Relaxed structures: Ba3SrMg4

One point defect at a time was put into Ba3SrMg4: Mg vacancy (8-fold site); Ba-on-Mg antisite (14-fold site). The perfect cell has 32 atoms. Its lattice was held, and the atoms relaxed.

A neutral Mg vacancy (8-fold site) in Ba3SrMg4 (P4/mmm), 32-atom cell, relaxed in r2SCAN:
{"group": "I4mm", "cell": {"a": 8.687, "c": 34.447}, "sites": [["Ba", "8c", 0.2478, 0.2478, 0.6217], ["Ba", "8c", 0.2495, 0.2495, 0.7501], ["Ba", "8c", 0.2498, 0.2498, 0.8783], ["Mg", "2a", 0, 0, 0.0588], ["Mg", "2a", 0, 0, 0.1823], ["Mg", "2a", 0, 0, 0.4469], ["Mg", "2a", 0, 0, 0.5545], ["Mg", "2a", 0, 0, 0.688], ["Mg", "2a", 0, 0, 0.8141], ["Mg", "2a", 0, 0, 0.9415], ["Mg", "4b", 0, 0.5, 0.0564], ["Mg", "4b", 0, 0.5, 0.1868], ["Mg", "4b", 0, 0.5, 0.3138], ["Mg", "4b", 0, 0.5, 0.443], ["Sr", "8c", 0.2477, 0.2477, 0.9999]]}

A neutral Mg vacancy (8-fold site) in Ba3SrMg4 (P4/mmm), 32-atom cell, relaxed in PBEsol:
{"group": "I4mm", "cell": {"a": 8.46, "c": 34.107}, "sites": [["Ba", "8c", 0.2479, 0.2479, 0.6223], ["Ba", "8c", 0.2495, 0.2495, 0.3774], ["Ba", "8c", 0.2499, 0.2499, 0.2504], ["Mg", "2a", 0, 0, 0.0599], ["Mg", "2a", 0, 0, 0.1829], ["Mg", "2a", 0, 0, 0.445], ["Mg", "2a", 0, 0, 0.5563], ["Mg", "2a", 0, 0, 0.6882], ["Mg", "2a", 0, 0, 0.8141], ["Mg", "2a", 0, 0, 0.9399], ["Mg", "4b", 0, 0.5, 0.058], ["Mg", "4b", 0, 0.5, 0.1867], ["Mg", "4b", 0, 0.5, 0.3138], ["Mg", "4b", 0, 0.5, 0.4415], ["Sr", "8c", 0.248, 0.248, 0.9998]]}

A neutral Ba-on-Mg antisite (14-fold site) in Ba3SrMg4 (P4/mmm), 32-atom cell, relaxed in r2SCAN:
{"group": "I4mm", "cell": {"a": 8.687, "c": 34.447}, "sites": [["Ba", "2a", 0, 0, 0.4412], ["Ba", "8c", 0.236, 0.236, 0.874], ["Ba", "8c", 0.2451, 0.2451, 0.2492], ["Ba", "8c", 0.2455, 0.2455, 0.6231], ["Mg", "2a", 0, 0, 0.0645], ["Mg", "2a", 0, 0, 0.1823], ["Mg", "2a", 0, 0, 0.3183], ["Mg", "2a", 0, 0, 0.5547], ["Mg", "2a", 0, 0, 0.6892], ["Mg", "2a", 0, 0, 0.8076], ["Mg", "2a", 0, 0, 0.9421], ["Mg", "4b", 0, 0.5, 0.0586], ["Mg", "4b", 0, 0.5, 0.1867], ["Mg", "4b", 0, 0.5, 0.3113], ["Mg", "4b", 0, 0.5, 0.4433], ["Sr", "8c", 0.2353, 0.2353, 0.0037]]}

A neutral Ba-on-Mg antisite (14-fold site) in Ba3SrMg4 (P4/mmm), 32-atom cell, relaxed in PBEsol:
{"group": "I4mm", "cell": {"a": 8.46, "c": 34.107}, "sites": [["Ba", "2a", 0, 0, 0.44], ["Ba", "8c", 0.2371, 0.2371, 0.8738], ["Ba", "8c", 0.245, 0.245, 0.2493], ["Ba", "8c", 0.2453, 0.2453, 0.6235], ["Mg", "2a", 0, 0, 0.0649], ["Mg", "2a", 0, 0, 0.183], ["Mg", "2a", 0, 0, 0.3176], ["Mg", "2a", 0, 0, 0.5552], ["Mg", "2a", 0, 0, 0.6896], ["Mg", "2a", 0, 0, 0.8076], ["Mg", "2a", 0, 0, 0.9414], ["Mg", "4b", 0, 0.5, 0.0604], ["Mg", "4b", 0, 0.5, 0.1865], ["Mg", "4b", 0, 0.5, 0.3116], ["Mg", "4b", 0, 0.5, 0.4415], ["Sr", "8c", 0.237, 0.237, 0.0036]]}
